Tetragonal Ni4AuSn5 from first principles

This crystal was modelled from Co4AuGa5 (P4/mmm) by replacing Ga by Sn, then replacing Co by Ni.

The geometry is from PBEsol (GPAW, 650 eV cutoff) under symmetry constraints. Values from the machine-learned potential MACE-MPA-0 follow a separate relaxation.

Computing times, on virtual CPUs of a shared Intel Xeon server
Method | k-points | One run
PBEsol (GPAW) | 11×11×2 | 2.6 min on 8 CPUs
r2SCAN (VASP) | 11×11×2 | not given
MACE-MPA-0 | n/a | under 1 s on 1 CPU
PBEsol+DMFT (w2dynamics) | 12×12×2 | not given
One run is the wall time to compute the 10-atom cell from scratch, at fixed geometry with those k-points, plus any analysis of its bands, orbitals and charges, which differs between methods. DMFT's k-points and times are for primitive cells, which can have fewer atoms, and one run covers its bands and all the iterations of its loop.

A machine-learned potential finds that this structure, once disturbed, distorts and gains at least 150 meV per atom. In a related crystal, the density of states at E_F still moved on a denser k-mesh. The properties listed below are for a state with no moment on Ni. The density of states is a broadened average over interpolated bands, and can be 20% or more from the value at the Fermi level itself.

The crystal is tetragonal (P4/mmm). Its primitive cell in JSON:
{"lattice_angstrom": [[3.144, 0.0, 0.0], [0.0, 3.144, 0.0], [0.0, 0.0, 17.0449]], "species": ["Ni", "Ni", "Ni", "Ni", "Sn", "Sn", "Sn", "Sn", "Sn", "Au"], "fractional": [[0.0, 0.0, 0.2302], [0.0, 0.0, 0.7698], [0.0, 0.0, 0.4072], [0.0, 0.0, 0.5928], [0.5, 0.5, 0.5], [0.5, 0.5, 0.1246], [0.5, 0.5, 0.8754], [0.5, 0.5, 0.3144], [0.5, 0.5, 0.6856], [0.0, 0.0, 0.0]]}

Method | Formation energy (eV/atom) | Volume per atom (Å³) | Density of states at E_F (states/eV per atom)
PBEsol | −0.028 | 16.85 | 0.58
MACE-MPA-0 | 0.007 | 17.75 | n/a

It has no band gap in PBEsol. Dynamical mean-field theory (PBEsol+DMFT in w2dynamics; U = 8.5 eV and J = 0.93 eV on Ni d) describes the paramagnet at 600 K. Such results depend on U and J. The paramagnet is a Fermi liquid. It has a mass enhancement of 1.1 and no large unscreened d moment.

At 0 K, MACE-MPA-0 finds a vibration that is very soft or unstable.